Relaxed structures: V2RhGa

In V2RhGa, one Ga atom in 8 was replaced by Zn or In. All runs used one cell of 32 atoms, in which the atoms and the lattice relaxed.

V2RhGa (I4/mmm), relaxed in r2SCAN+SOC:
{"group": "I4/mmm", "cell": {"a": 4.124, "c": 12.612}, "sites": [["Ga", "4e", 0, 0, 0.3697], ["Rh", "4d", 0, 0.5, 0.25], ["V", "4c", 0, 0.5, 0], ["V", "4e", 0, 0, 0.1191]]}

V2RhGa (I4/mmm), relaxed in HSE06:
{"group": "I4/mmm", "cell": {"a": 4.099, "c": 12.646}, "sites": [["Ga", "4e", 0, 0, 0.3691], ["Rh", "4d", 0, 0.5, 0.25], ["V", "4c", 0, 0.5, 0], ["V", "4e", 0, 0, 0.1185]]}

V2RhGa (I4/mmm), relaxed in HSE12s:
{"group": "I4/mmm", "cell": {"a": 4.082, "c": 12.668}, "sites": [["Ga", "4e", 0, 0, 0.369], ["Rh", "4d", 0, 0.5, 0.25], ["V", "4c", 0, 0.5, 0], ["V", "4e", 0, 0, 0.1189]]}

Zn substituting for Ga in V2RhGa (I4/mmm), 1 in 8, relaxed in r2SCAN:
{"group": "I4mm", "cell": {"a": 5.837, "c": 25.158}, "sites": [["Ga", "2a", 0, 0, 0.4347], ["Ga", "2a", 0, 0, 0.5653], ["Ga", "2a", 0, 0, 0.9353], ["Ga", "4b", 0, 0.5, 0.1846], ["Ga", "4b", 0, 0.5, 0.3152], ["Rh", "8c", 0.2496, 0.2496, 0.125], ["Rh", "8c", 0.2496, 0.2496, 0.8751], ["V", "2a", 0, 0, 0.1897], ["V", "2a", 0, 0, 0.3095], ["V", "2a", 0, 0, 0.6898], ["V", "2a", 0, 0, 0.8095], ["V", "4b", 0, 0.5, 0.06], ["V", "4b", 0, 0.5, 0.4409], ["V", "8c", 0.2498, 0.2498, 0.7499], ["V", "8c", 0.2499, 0.2499, 0.5], ["Zn", "2a", 0, 0, 0.0643]]}

Zn substituting for Ga in V2RhGa (I4/mmm), 1 in 8, relaxed in PBEsol:
{"group": "I4mm", "cell": {"a": 5.81, "c": 24.974}, "sites": [["Ga", "2a", 0, 0, 0.4348], ["Ga", "2a", 0, 0, 0.5652], ["Ga", "2a", 0, 0, 0.9353], ["Ga", "4b", 0, 0.5, 0.1846], ["Ga", "4b", 0, 0.5, 0.3152], ["Rh", "8c", 0.2497, 0.2497, 0.125], ["Rh", "8c", 0.2497, 0.2497, 0.8751], ["V", "2a", 0, 0, 0.1903], ["V", "2a", 0, 0, 0.3089], ["V", "2a", 0, 0, 0.6904], ["V", "2a", 0, 0, 0.8089], ["V", "4b", 0, 0.5, 0.0595], ["V", "4b", 0, 0.5, 0.4415], ["V", "8c", 0.2498, 0.2498, 0.7499], ["V", "8c", 0.25, 0.25, 0.0001], ["Zn", "2a", 0, 0, 0.0643]]}

Zn substituting for Ga in V2RhGa (I4/mmm), 1 in 8, relaxed in r2SCAN+SOC:
{"group": "I4mm", "cell": {"a": 5.837, "c": 25.159}, "sites": [["Ga", "2a", 0, 0, 0.4347], ["Ga", "2a", 0, 0, 0.5653], ["Ga", "2a", 0, 0, 0.9354], ["Ga", "4b", 0, 0.5, 0.1846], ["Ga", "4b", 0, 0.5, 0.3152], ["Rh", "8c", 0.2496, 0.2496, 0.8751], ["Rh", "8c", 0.2496, 0.2496, 0.125], ["V", "2a", 0, 0, 0.1897], ["V", "2a", 0, 0, 0.3095], ["V", "2a", 0, 0, 0.6898], ["V", "2a", 0, 0, 0.8095], ["V", "4b", 0, 0.5, 0.06], ["V", "4b", 0, 0.5, 0.4409], ["V", "8c", 0.2498, 0.2498, 0.7499], ["V", "8c", 0.2499, 0.2499, 0.5], ["Zn", "2a", 0, 0, 0.0643]]}

Zn substituting for Ga in V2RhGa (I4/mmm), 1 in 8, relaxed in HSE06:
{"group": "I4mm", "cell": {"a": 5.805, "c": 25.194}, "sites": [["Ga", "2a", 0, 0, 0.4344], ["Ga", "2a", 0, 0, 0.5656], ["Ga", "2a", 0, 0, 0.935], ["Ga", "4b", 0, 0.5, 0.1843], ["Ga", "4b", 0, 0.5, 0.3155], ["Rh", "8c", 0.2497, 0.2497, 0.8751], ["Rh", "8c", 0.2499, 0.2499, 0.1251], ["V", "2a", 0, 0, 0.1899], ["V", "2a", 0, 0, 0.3092], ["V", "2a", 0, 0, 0.6902], ["V", "2a", 0, 0, 0.8092], ["V", "4b", 0, 0.5, 0.0597], ["V", "4b", 0, 0.5, 0.4412], ["V", "8c", 0.2499, 0.2499, 0.7499], ["V", "8c", 0.25, 0.25, 0.5], ["Zn", "2a", 0, 0, 0.0648]]}

Zn substituting for Ga in V2RhGa (I4/mmm), 1 in 8, relaxed in HSE12s:
{"group": "I4mm", "cell": {"a": 5.784, "c": 25.233}, "sites": [["Ga", "2a", 0, 0, 0.4342], ["Ga", "2a", 0, 0, 0.5658], ["Ga", "2a", 0, 0, 0.9352], ["Ga", "4b", 0, 0.5, 0.1843], ["Ga", "4b", 0, 0.5, 0.3155], ["Rh", "8c", 0.2495, 0.2495, 0.875], ["Rh", "8c", 0.2498, 0.2498, 0.1252], ["V", "2a", 0, 0, 0.1898], ["V", "2a", 0, 0, 0.3094], ["V", "2a", 0, 0, 0.69], ["V", "2a", 0, 0, 0.8094], ["V", "4b", 0, 0.5, 0.0598], ["V", "4b", 0, 0.5, 0.4409], ["V", "8c", 0.2494, 0.2494, 0.5], ["V", "8c", 0.2499, 0.2499, 0.7499], ["Zn", "2a", 0, 0, 0.0648]]}

In substituting for Ga in V2RhGa (I4/mmm), 1 in 8, relaxed in r2SCAN:
{"group": "I4mm", "cell": {"a": 5.861, "c": 25.345}, "sites": [["Ga", "2a", 0, 0, 0.4315], ["Ga", "2a", 0, 0, 0.5662], ["Ga", "2a", 0, 0, 0.9356], ["Ga", "4b", 0, 0.5, 0.1859], ["Ga", "4b", 0, 0.5, 0.3152], ["In", "2a", 0, 0, 0.064], ["Rh", "8c", 0.2455, 0.2455, 0.6274], ["Rh", "8c", 0.2483, 0.2483, 0.8744], ["V", "2a", 0, 0, 0.1913], ["V", "2a", 0, 0, 0.3097], ["V", "2a", 0, 0, 0.692], ["V", "2a", 0, 0, 0.8093], ["V", "4b", 0, 0.5, 0.059], ["V", "4b", 0, 0.5, 0.4391], ["V", "8c", 0.2432, 0.2432, 0.498], ["V", "8c", 0.2495, 0.2495, 0.2506]]}

In substituting for Ga in V2RhGa (I4/mmm), 1 in 8, relaxed in PBEsol:
{"group": "I4mm", "cell": {"a": 5.836, "c": 25.14}, "sites": [["Ga", "2a", 0, 0, 0.4312], ["Ga", "2a", 0, 0, 0.5664], ["Ga", "2a", 0, 0, 0.9359], ["Ga", "4b", 0, 0.5, 0.186], ["Ga", "4b", 0, 0.5, 0.3151], ["In", "2a", 0, 0, 0.0635], ["Rh", "8c", 0.2458, 0.2458, 0.6274], ["Rh", "8c", 0.248, 0.248, 0.8744], ["V", "2a", 0, 0, 0.1919], ["V", "2a", 0, 0, 0.3091], ["V", "2a", 0, 0, 0.6925], ["V", "2a", 0, 0, 0.8088], ["V", "4b", 0, 0.5, 0.0585], ["V", "4b", 0, 0.5, 0.4397], ["V", "8c", 0.2422, 0.2422, 0.498], ["V", "8c", 0.2496, 0.2496, 0.2506]]}

In substituting for Ga in V2RhGa (I4/mmm), 1 in 8, relaxed in r2SCAN+SOC:
{"group": "I4mm", "cell": {"a": 5.862, "c": 25.347}, "sites": [["Ga", "2a", 0, 0, 0.4315], ["Ga", "2a", 0, 0, 0.5662], ["Ga", "2a", 0, 0, 0.9356], ["Ga", "4b", 0, 0.5, 0.1859], ["Ga", "4b", 0, 0.5, 0.3152], ["In", "2a", 0, 0, 0.0639], ["Rh", "8c", 0.2456, 0.2456, 0.6274], ["Rh", "8c", 0.2483, 0.2483, 0.8744], ["V", "2a", 0, 0, 0.1914], ["V", "2a", 0, 0, 0.3097], ["V", "2a", 0, 0, 0.6919], ["V", "2a", 0, 0, 0.8093], ["V", "4b", 0, 0.5, 0.0591], ["V", "4b", 0, 0.5, 0.439], ["V", "8c", 0.2431, 0.2431, 0.498], ["V", "8c", 0.2495, 0.2495, 0.2506]]}

In substituting for Ga in V2RhGa (I4/mmm), 1 in 8, relaxed in HSE06:
{"group": "I4mm", "cell": {"a": 5.825, "c": 25.418}, "sites": [["Ga", "2a", 0, 0, 0.4318], ["Ga", "2a", 0, 0, 0.5661], ["Ga", "2a", 0, 0, 0.9349], ["Ga", "4b", 0, 0.5, 0.1856], ["Ga", "4b", 0, 0.5, 0.3154], ["In", "2a", 0, 0, 0.0645], ["Rh", "8c", 0.2455, 0.2455, 0.6274], ["Rh", "8c", 0.2487, 0.2487, 0.8744], ["V", "2a", 0, 0, 0.1915], ["V", "2a", 0, 0, 0.3093], ["V", "2a", 0, 0, 0.6922], ["V", "2a", 0, 0, 0.8091], ["V", "4b", 0, 0.5, 0.0588], ["V", "4b", 0, 0.5, 0.4394], ["V", "8c", 0.2446, 0.2446, 0.4981], ["V", "8c", 0.2494, 0.2494, 0.2506]]}

In substituting for Ga in V2RhGa (I4/mmm), 1 in 8, relaxed in HSE12s:
{"group": "I4mm", "cell": {"a": 5.803, "c": 25.451}, "sites": [["Ga", "2a", 0, 0, 0.4319], ["Ga", "2a", 0, 0, 0.5661], ["Ga", "2a", 0, 0, 0.9348], ["Ga", "4b", 0, 0.5, 0.1855], ["Ga", "4b", 0, 0.5, 0.3155], ["In", "2a", 0, 0, 0.0647], ["Rh", "8c", 0.2454, 0.2454, 0.6274], ["Rh", "8c", 0.2488, 0.2488, 0.8744], ["V", "2a", 0, 0, 0.1913], ["V", "2a", 0, 0, 0.3095], ["V", "2a", 0, 0, 0.692], ["V", "2a", 0, 0, 0.8093], ["V", "4b", 0, 0.5, 0.059], ["V", "4b", 0, 0.5, 0.4392], ["V", "8c", 0.2449, 0.2449, 0.4981], ["V", "8c", 0.2494, 0.2494, 0.2506]]}
